Crystal record: Al2InGaSe6 (P-6m2)

Al2InGaSe6 was derived from Sc2InGaO6 (P-6m2; itself made from ScGaO3 by substitution) by replacing O by Se, then replacing Sc by Al.

The geometry is from PBEsol (VASP, 500 eV cutoff) under symmetry constraints. Values from the machine-learned potential MACE-MPA-0+D3(BJ) follow a separate relaxation.

Computing times, on virtual CPUs of a shared server
Method | k-points | One run
PBEsol (VASP) | 7×7×2 | 1.9 min on 1 CPU
revTPSS (VASP) | 7×7×2 | 11 min on 1 CPU
MACE-MPA-0+D3(BJ) | n/a | under 1 s on 1 CPU
One run is the wall time to compute the 10-atom cell from scratch, at fixed geometry with those k-points, plus any analysis of its bands, orbitals and charges, which differs between methods.

A machine-learned potential finds that this structure, once disturbed, distorts and gains at least 282 meV per atom.

The crystal is hexagonal (P-6m2). Its primitive cell in extended XYZ format, in Å:
10
Lattice="4.1621 0 0 -2.0811 3.6045 0 0 0 16.0392" pbc="T T T"
Se 2.081 1.201 5.164
Se 0 0 8.02
Se 2.081 1.201 10.876
Se 0 0 0
Se 0 2.403 13.37
Se 0 2.403 2.67
Al 0 0 3.912
Al 0 0 12.127
Ga 0 2.403 0
In 2.081 1.201 8.02

Al has 6 Se at 2.71 Å; In has 5 Se at 2.40 to 2.86 Å; Ga has 5 Se at 2.40 to 2.67 Å.

Formation energy (eV/atom): PBEsol gives −0.389, MACE-MPA-0+D3(BJ) gives −0.426
Volume per atom (Å³): PBEsol gives 24.06, MACE-MPA-0+D3(BJ) gives 24.08

It has no band gap in PBEsol.

At 0 K, MACE-MPA-0+D3(BJ) finds it unstable against strain.